Relaxed structures: Sc3ZrN4

In Sc3ZrN4, one N atom in 16 (next to 4 Sc and 2 Zr) was replaced by C or O. All runs used one cell of 32 atoms, in which the atoms and the lattice relaxed.

Sc3ZrN4 (Cmmm), relaxed in HSE06:
{"group": "Cmmm", "cell": {"a": 6.37, "b": 9.003, "c": 3.186}, "sites": [["N", "4h", 0.2489, 0.5, 0.5], ["N", "4i", 0, 0.2513, 0], ["Sc", "2a", 0, 0, 0], ["Sc", "4f", 0.25, 0.25, 0.5], ["Zr", "2b", 0, 0.5, 0]]}

Sc3ZrN4 (Cmmm), relaxed in HISS:
{"group": "Cmmm", "cell": {"a": 6.359, "b": 8.988, "c": 3.181}, "sites": [["N", "4h", 0.2487, 0.5, 0.5], ["N", "4i", 0, 0.2514, 0], ["Sc", "2a", 0, 0, 0], ["Sc", "4f", 0.25, 0.25, 0.5], ["Zr", "2b", 0, 0.5, 0]]}

C substituting for N (next to 4 Sc and 2 Zr) in Sc3ZrN4 (Cmmm), 1 in 16, relaxed in r2SCAN:
{"group": "Fmm2", "cell": {"a": 6.41, "b": 18.099, "c": 12.814}, "sites": [["C", "4a", 0, 0, 0.8762], ["N", "4a", 0, 0, 0.1241], ["N", "4a", 0, 0, 0.3755], ["N", "4a", 0, 0, 0.625], ["N", "8c", 0, 0.2494, 0.3743], ["N", "8c", 0, 0.25, 0.1258], ["N", "16e", 0.2485, 0.1265, 0.2494], ["N", "16e", 0.2485, 0.1252, 0.5006], ["Sc", "8b", 0.25, 0.25, 0.0002], ["Sc", "8c", 0, 0.1247, 0.625], ["Sc", "8c", 0, 0.125, 0.375], ["Sc", "8c", 0, 0.1251, 0.125], ["Sc", "8c", 0, 0.1251, 0.8752], ["Sc", "8d", 0.2495, 0, 0.2499], ["Zr", "8b", 0.25, 0.25, 0.25], ["Zr", "8d", 0.2486, 0, 0.9992]]}

C substituting for N (next to 4 Sc and 2 Zr) in Sc3ZrN4 (Cmmm), 1 in 16, relaxed in PBEsol:
{"group": "Fmm2", "cell": {"a": 6.364, "b": 17.968, "c": 12.721}, "sites": [["C", "4a", 0, 0, 0.8758], ["N", "4a", 0, 0, 0.1243], ["N", "4a", 0, 0, 0.3753], ["N", "4a", 0, 0, 0.6252], ["N", "8c", 0, 0.2495, 0.3745], ["N", "8c", 0, 0.25, 0.1256], ["N", "16e", 0.2486, 0.1263, 0.2494], ["N", "16e", 0.2486, 0.1252, 0.5006], ["Sc", "8b", 0.25, 0.25, 0.0002], ["Sc", "8c", 0, 0.1247, 0.625], ["Sc", "8c", 0, 0.1249, 0.375], ["Sc", "8c", 0, 0.1251, 0.125], ["Sc", "8c", 0, 0.1252, 0.8752], ["Sc", "8d", 0.2491, 0, 0.2497], ["Zr", "8b", 0.25, 0.25, 0.25], ["Zr", "8d", 0.2491, 0, 0.9994]]}

C substituting for N (next to 4 Sc and 2 Zr) in Sc3ZrN4 (Cmmm), 1 in 16, relaxed in HSE06:
{"group": "Fmm2", "cell": {"a": 6.39, "b": 18.044, "c": 12.777}, "sites": [["C", "4a", 0, 0, 0.6237], ["N", "4a", 0, 0, 0.1244], ["N", "4a", 0, 0, 0.3759], ["N", "4a", 0, 0, 0.8752], ["N", "8c", 0, 0.2494, 0.1257], ["N", "8c", 0, 0.25, 0.3742], ["N", "16e", 0.2484, 0.1266, 0.2507], ["N", "16e", 0.2484, 0.1251, 0.9993], ["Sc", "8b", 0.25, 0.25, 0.4998], ["Sc", "8c", 0, 0.1247, 0.875], ["Sc", "8c", 0, 0.125, 0.125], ["Sc", "8c", 0, 0.1251, 0.6247], ["Sc", "8c", 0, 0.1251, 0.375], ["Sc", "8d", 0.2496, 0, 0.2501], ["Zr", "8b", 0.25, 0.25, 0.25], ["Zr", "8d", 0.2484, 0, 0.5008]]}

O substituting for N (next to 4 Sc and 2 Zr) in Sc3ZrN4 (Cmmm), 1 in 16, relaxed in r2SCAN:
{"group": "Fmm2", "cell": {"a": 6.391, "b": 18.041, "c": 12.778}, "sites": [["N", "4a", 0, 0, 0.1254], ["N", "4a", 0, 0, 0.3755], ["N", "4a", 0, 0, 0.6245], ["N", "8c", 0, 0.2495, 0.8747], ["N", "8c", 0, 0.25, 0.1251], ["N", "16e", 0.2487, 0.1249, 0.7507], ["N", "16e", 0.2487, 0.1238, 0.9994], ["O", "4a", 0, 0, 0.8741], ["Sc", "8b", 0.25, 0.25, 0.0002], ["Sc", "8c", 0, 0.1251, 0.3749], ["Sc", "8c", 0, 0.1254, 0.1247], ["Sc", "8c", 0, 0.1258, 0.6255], ["Sc", "8c", 0, 0.1273, 0.875], ["Sc", "8d", 0.2457, 0, 0.2482], ["Zr", "8b", 0.25, 0.25, 0.2495], ["Zr", "8d", 0.2449, 0, 0.5024]]}

O substituting for N (next to 4 Sc and 2 Zr) in Sc3ZrN4 (Cmmm), 1 in 16, relaxed in PBEsol:
{"group": "Fmm2", "cell": {"a": 6.346, "b": 17.913, "c": 12.686}, "sites": [["N", "4a", 0, 0, 0.1256], ["N", "4a", 0, 0, 0.3754], ["N", "4a", 0, 0, 0.6247], ["N", "8c", 0, 0.2495, 0.8748], ["N", "8c", 0, 0.25, 0.125], ["N", "16e", 0.2487, 0.1248, 0.7506], ["N", "16e", 0.2488, 0.1239, 0.9995], ["O", "4a", 0, 0, 0.8741], ["Sc", "8b", 0.25, 0.25, 0.0002], ["Sc", "8c", 0, 0.1251, 0.3749], ["Sc", "8c", 0, 0.1254, 0.1247], ["Sc", "8c", 0, 0.1257, 0.6254], ["Sc", "8c", 0, 0.1272, 0.875], ["Sc", "8d", 0.246, 0, 0.2483], ["Zr", "8b", 0.25, 0.25, 0.2495], ["Zr", "8d", 0.2453, 0, 0.5022]]}

O substituting for N (next to 4 Sc and 2 Zr) in Sc3ZrN4 (Cmmm), 1 in 16, relaxed in HSE06:
{"group": "Fmm2", "cell": {"a": 6.369, "b": 17.987, "c": 12.738}, "sites": [["N", "4a", 0, 0, 0.1244], ["N", "4a", 0, 0, 0.3746], ["N", "4a", 0, 0, 0.8753], ["N", "8c", 0, 0.2495, 0.6253], ["N", "8c", 0, 0.25, 0.375], ["N", "16e", 0.2486, 0.1248, 0.7493], ["N", "16e", 0.2486, 0.1237, 0.5007], ["O", "4a", 0, 0, 0.6257], ["Sc", "8b", 0.25, 0.25, 0.4998], ["Sc", "8c", 0, 0.1252, 0.1251], ["Sc", "8c", 0, 0.1254, 0.3753], ["Sc", "8c", 0, 0.1258, 0.8745], ["Sc", "8c", 0, 0.1274, 0.6251], ["Sc", "8d", 0.2456, 0, 0.2519], ["Zr", "8b", 0.25, 0.25, 0.2506], ["Zr", "8d", 0.2448, 0, 0.9975]]}

O substituting for N (next to 4 Sc and 2 Zr) in Sc3ZrN4 (Cmmm), 1 in 16, relaxed in HISS:
{"group": "Fmm2", "cell": {"a": 6.357, "b": 17.959, "c": 12.717}, "sites": [["N", "4a", 0, 0, 0.1253], ["N", "4a", 0, 0, 0.3755], ["N", "4a", 0, 0, 0.6249], ["N", "8c", 0, 0.2495, 0.8746], ["N", "8c", 0, 0.2499, 0.1251], ["N", "16e", 0.2486, 0.1249, 0.7507], ["N", "16e", 0.2486, 0.1236, 0.9993], ["O", "4a", 0, 0, 0.8743], ["Sc", "8b", 0.25, 0.25, 0.0002], ["Sc", "8c", 0, 0.1251, 0.3749], ["Sc", "8c", 0, 0.1254, 0.1247], ["Sc", "8c", 0, 0.1258, 0.6254], ["Sc", "8c", 0, 0.1274, 0.8749], ["Sc", "8d", 0.2455, 0, 0.248], ["Zr", "8b", 0.25, 0.25, 0.2494], ["Zr", "8d", 0.2447, 0, 0.5025]]}
